Relaxed structures: NaNpCO5

One point defect at a time was put into NaNpCO5: O interstitial; Na interstitial; H interstitial. The perfect cell has 32 atoms. In each cell the atoms and the lattice relaxed.

NaNpCO5 (Pmn21), spin-polarized, relaxed in r2SCAN:
{"group": "Pmn2_1", "cell": {"a": 4.89, "b": 4.385, "c": 10.607}, "sites": [["C", "2a", 0, 0.8509, 0.499], ["Na", "2a", 0, 0.2777, 0.7475], ["Np", "2a", 0, 0.7653, 0.0024], ["O", "2a", 0, 0.1395, 0.5275], ["O", "2a", 0, 0.7415, 0.1739], ["O", "2a", 0, 0.7792, 0.8292], ["O", "4b", 0.2322, 0.724, 0.4852]]}

A neutral O interstitial in NaNpCO5 (Pmn21), 32-atom cell, spin-polarized, relaxed in PBEsol:
33
Lattice="-4.7347 4.3968 0.2928 4.7347 4.3968 0.2928 0 -5.1704 -12.4997" pbc="T T T"
C -2.367 -2.355 -12.254
O -4.618 -0.107 -10.767
O -0.117 -0.107 -10.767
O 2.367 1.924 -10.712
Na -2.367 -0.532 -9.92
Na 2.367 -0.11 -9.92
O -2.367 -0.662 -7.659
O 2.367 -0.718 -7.739
O 1.138 1.361 -5.791
O 3.596 1.361 -5.791
O 0.004 -0.512 -5.658
C 0.004 0.801 -5.726
O -3.6 1.36 -5.732
O -1.134 1.36 -5.732
Np -2.367 3.511 -5.647
Np 2.367 3.525 -5.577
O -0.004 3.885 -5.365
C -0.004 5.198 -5.433
O -2.367 3.325 -3.845
O 2.367 3.342 -3.787
Na -4.552 3.136 -2.806
Na -0.183 3.136 -2.806
O 0.232 0.907 -2.186
O -0.232 5.304 -1.893
O 1.22 3.122 -0.584
O 3.515 3.122 -0.584
Np 0.251 0.796 -0.365
O -1.237 2.867 -0.427
C 2.367 3.643 -0.358
Np -0.251 5.192 -0.073
O 1.237 7.264 -0.134
O 2.367 4.834 0.144
O -2.367 5.204 0.171

A neutral Na interstitial in NaNpCO5 (Pmn21), 32-atom cell, spin-polarized, relaxed in PBEsol:
33
Lattice="-4.8855 4.354 -0.0216 4.8855 4.354 -0.0216 0 -4.2995 -10.81" pbc="T T T"
Np 0.002 -3.284 -10.802
Np -0.002 1.07 -10.823
O -2.443 0.693 -10.641
O 2.443 0.687 -10.631
O -0.033 -3.212 -8.969
O 0.033 1.142 -8.991
Na -2.443 1.222 -8.17
Na 2.443 1.221 -8.194
O -2.443 3.386 -7.257
O 2.443 3.429 -7.237
O -3.742 1.233 -5.464
O -1.143 1.233 -5.464
O 1.142 1.225 -5.492
O 3.744 1.225 -5.492
C -0.005 0.668 -5.363
Np 2.443 3.347 -5.39
Np -2.443 3.37 -5.407
C 0.005 5.022 -5.384
O -0.002 -0.611 -5.113
O 0.002 3.743 -5.135
O 2.443 3.164 -3.525
O -2.443 3.429 -3.525
Na -0.078 3.158 -2.793
Na 0.078 7.512 -2.815
Na -2.443 5.514 -2.481
O 0.163 0.982 -1.877
O -0.163 5.336 -1.899
O 1.304 3.151 -0.234
O 3.582 3.151 -0.234
O 1.301 7.494 -0.162
O -1.301 3.14 -0.141
C 2.443 3.717 -0.095
C -2.443 3.694 -0.032
